Crystal record: Hf4Nb2CN5 (P3m1)

The starting structure is that of HfN (Fm-3m), with 1/6 of the N replaced by C and 1/3 of the Hf replaced by Nb in one ordered arrangement.

Method
The geometry is from PBEsol (420 eV cutoff) under symmetry constraints. Values from the machine-learned potential SevenNet-l3i5 follow a separate relaxation.

Computing times, on virtual CPUs of a shared Intel Xeon (Granite Rapids) server
Method | k-points | One run
PBEsol | 11×11×2 | 1.8 min on 1 CPU
r2SCAN | 11×11×2 | 65 s on 1 CPU
SevenNet-l3i5 | n/a | under 1 s on 1 CPU
One run is the wall time to compute the 12-atom cell from scratch, at fixed geometry with those k-points, plus any analysis of its bands, orbitals and charges, which differs between methods.

The formation energy's elemental references include diamond-cubic C. The density of states is a broadened average over interpolated bands, and can be 20% or more from the value at the Fermi level itself.

Properties
Formation energy (eV/atom): PBEsol gives −1.548, SevenNet-l3i5 gives −1.443
Bulk modulus (GPa): SevenNet-l3i5 gives 274
Density of states within 0.4 eV of E_F (states/eV per atom): PBEsol gives 0.30

Stability
At 0 K, SevenNet-l3i5 finds it unstable, with imaginary vibration in a supercell of 48 atoms (down to 104i cm⁻¹).

Structure
The crystal is trigonal (P3m1). Its primitive cell in POSCAR format:
Hf4Nb2CN5
1.0
3.1687 0 0
-1.5844 2.7442 0
0 0 15.4952
C N Nb Hf
1 5 2 4
Direct
0 0 0.2537
0.6667 0.3333 0.0817
0.3333 0.6667 0.4213
0.6667 0.3333 0.5823
0 0 0.7484
0.3333 0.6667 0.9136
0.6667 0.3333 0.3336
0.3333 0.6667 0.665
0 0 0.9975
0.3333 0.6667 0.1712
0 0 0.5023
0.6667 0.3333 0.8293